Relaxed structures: Ti6HfAl

In Ti6HfAl, every Ti atom was replaced by Ni or Zr. Each began in the structure of Ti6HfAl, and the atoms and the lattice relaxed within its symmetry.

Ti6HfAl (P-6m2), relaxed in rev-vdW-DF2 (VASP):
{"group": "P-6m2", "cell": {"a": 5.869, "c": 4.668}, "sites": [["Al", "1d", "1/3", "2/3", 0.5], ["Hf", "1a", 0, 0, 0], ["Ti", "3j", 0.0033, 0.5017, 0], ["Ti", "3k", 0.3379, 0.1689, 0.5]]}

Ti6HfAl (P-6m2), relaxed in TM (VASP):
{"group": "P-6m2", "cell": {"a": 5.881, "c": 4.674}, "sites": [["Al", "1d", "1/3", "2/3", 0.5], ["Hf", "1a", 0, 0, 0], ["Ti", "3j", 0.0034, 0.5017, 0], ["Ti", "3k", 0.3365, 0.1682, 0.5]]}

Ni6HfAl (P-6m2), relaxed in TM (VASP):
{"group": "P-6m2", "cell": {"a": 5.13, "c": 4.117}, "sites": [["Al", "1d", "1/3", "2/3", 0.5], ["Hf", "1a", 0, 0, 0], ["Ni", "3j", 0.5028, 0.0055, 0], ["Ni", "3k", 0.3513, 0.1757, 0.5]]}

Zr6HfAl (P-6m2), relaxed in PBEsol (our DFT code):
{"group": "P-6m2", "cell": {"a": 6.258, "c": 5.047}, "sites": [["Al", "1d", "1/3", "2/3", 0.5], ["Hf", "1a", 0, 0, 0], ["Zr", "3j", 0.0104, 0.5052, 0], ["Zr", "3k", 0.3289, 0.1644, 0.5]]}

Zr6HfAl (P-6m2), relaxed in rev-vdW-DF2 (VASP):
{"group": "P-6m2", "cell": {"a": 6.297, "c": 5.072}, "sites": [["Al", "1d", "1/3", "2/3", 0.5], ["Hf", "1a", 0, 0, 0], ["Zr", "3j", 0.0103, 0.5052, 0], ["Zr", "3k", 0.3291, 0.1646, 0.5]]}

Zr6HfAl (P-6m2), relaxed in TM (VASP):
{"group": "P-6m2", "cell": {"a": 6.318, "c": 5.069}, "sites": [["Al", "1d", "1/3", "2/3", 0.5], ["Hf", "1a", 0, 0, 0], ["Zr", "3j", 0.0103, 0.5052, 0], ["Zr", "3k", 0.3283, 0.1641, 0.5]]}

Zr6HfAl (P-6m2), relaxed in HSE06 (our DFT code):
{"group": "P-6m2", "cell": {"a": 6.379, "c": 5.072}, "sites": [["Al", "1d", "1/3", "2/3", 0.5], ["Hf", "1a", 0, 0, 0], ["Zr", "3j", 0.0107, 0.5054, 0], ["Zr", "3k", 0.3284, 0.1642, 0.5]]}

Zr6HfAl (P-6m2), relaxed in optB88-vdW (CP2K):
{"group": "P-6m2", "cell": {"a": 6.32, "c": 5.098}, "sites": [["Al", "1d", "1/3", "2/3", 0.5], ["Hf", "1a", 0, 0, 0], ["Zr", "3j", 0.0105, 0.5053, 0], ["Zr", "3k", 0.3291, 0.1646, 0.5]]}

Zr6HfAl (P-6m2), held on the lattice of Ti6HfAl, relaxed in r2SCAN (our DFT code):
{"group": "P-6m2", "cell": {"a": 5.91, "c": 4.683}, "sites": [["Al", "1d", "1/3", "2/3", 0.5], ["Hf", "1a", 0, 0, 0], ["Zr", "3j", 0.0118, 0.5059, 0], ["Zr", "3k", 0.3295, 0.1648, 0.5]]}

Zr6HfAl (P-6m2), held on the lattice of Ti6HfAl, relaxed in PBEsol (our DFT code):
{"group": "P-6m2", "cell": {"a": 5.843, "c": 4.648}, "sites": [["Al", "1d", "1/3", "2/3", 0.5], ["Hf", "1a", 0, 0, 0], ["Zr", "3j", 0.0105, 0.5052, 0], ["Zr", "3k", 0.3304, 0.1652, 0.5]]}

Zr6HfAl (P-6m2), held on the lattice of Ti6HfAl, relaxed in rev-vdW-DF2 (VASP):
{"group": "P-6m2", "cell": {"a": 5.868, "c": 4.669}, "sites": [["Al", "1d", "1/3", "2/3", 0.5], ["Hf", "1a", 0, 0, 0], ["Zr", "3j", 0.0105, 0.5052, 0], ["Zr", "3k", 0.3305, 0.1653, 0.5]]}

Zr6HfAl (P-6m2), held on the lattice of Ti6HfAl, relaxed in TM (VASP):
{"group": "P-6m2", "cell": {"a": 5.881, "c": 4.672}, "sites": [["Al", "1d", "1/3", "2/3", 0.5], ["Hf", "1a", 0, 0, 0], ["Zr", "3j", 0.0108, 0.5054, 0], ["Zr", "3k", 0.33, 0.165, 0.5]]}

Zr6HfAl (P-6m2), held on the lattice of Ti6HfAl, relaxed in HSE06 (our DFT code):
{"group": "P-6m2", "cell": {"a": 5.908, "c": 4.677}, "sites": [["Al", "1d", "1/3", "2/3", 0.5], ["Hf", "1a", 0, 0, 0], ["Zr", "3j", 0.0108, 0.5054, 0], ["Zr", "3k", 0.3302, 0.1651, 0.5]]}
